Tetragonal CuGaCl4 from first principles

The starting structure is a calculated one from the Open Quantum Materials Database.

Structure relaxed by r2SCAN in our DFT code. Also run on that structure: the hybrid HSE06 (our DFT code). Relaxed separately: PBEsol (our DFT code) and the machine-learned potential MACE-MPA-0.

Computing times, on virtual CPUs of a shared AMD EPYC server
Method | k-points | One run
r2SCAN (our DFT code) | 7×7×7 | 71 s on 1 CPU
PBEsol (our DFT code) | 7×7×7 | 42 s on 1 CPU
MS2 (VASP) | 7×7×7 | not given
LMBJ (VASP) | 7×7×7 | not given
HSE06 (our DFT code) | 4×4×4 | 48 s on 1 CPU
DD-r2SCANH (our DFT code) | 4×4×4 | 59 s on 2 CPUs
MACE-MPA-0 | n/a | under 1 s on 1 CPU
One run is the wall time to compute the 6-atom cell from scratch, at fixed geometry with those k-points, plus any analysis of its bands, orbitals and charges, which differs between methods. One run of DD-r2SCANH (our DFT code) leaves out the run for its permittivity.

The crystal is tetragonal (I-4). Its primitive cell in extended XYZ format, in Å:
6
Lattice="-2.7299 2.7299 5.0702 2.7299 -2.7299 5.0702 2.7299 2.7299 -5.0702" pbc="T T T"
Cl -1.282 1.459 6.352
Cl 1.459 1.282 3.788
Cl 4.012 1.27 1.282
Cl 1.27 1.448 -1.282
Cu 0 0 0
Ga 2.73 0 2.535

Ga has 4 Cl at 2.20 Å; Cu has 4 Cl at 2.31 Å.

Property | Method and value
Band gap (eV) | r2SCAN gives 2.41, HSE06 gives 3.90, PBEsol gives 2.06
Formation energy (eV/atom) | r2SCAN gives −1.113, PBEsol gives −0.955, MACE-MPA-0 gives −1.054
Volume per atom (Å³) | r2SCAN gives 25.19, PBEsol gives 25.18, MACE-MPA-0 gives 29.24
Mean static permittivity | r2SCAN gives 4.8, PBEsol gives 5.0
Bulk modulus (GPa) | PBEsol gives 7, MACE-MPA-0 gives 7
Harmonic-mean electron mass (m_e) | r2SCAN gives 0.524, PBEsol gives 0.503
Mean electronic permittivity | r2SCAN gives 3.13, PBEsol gives 3.39
Shear modulus (GPa) | PBEsol gives 6, MACE-MPA-0 gives 5

In r2SCAN the gap is nearly direct; the valence edge is mainly Cu d; the conduction edge is mainly Ga s and Cl p. LMBJ in the program VASP disagrees on the harmonic-mean electron mass, giving 0.941 m_e. The hybrid DD-r2SCANH in our DFT code disagrees on the band gap, giving 5.60 eV.

At 0 K, r2SCAN finds no imaginary vibration at the zone centre.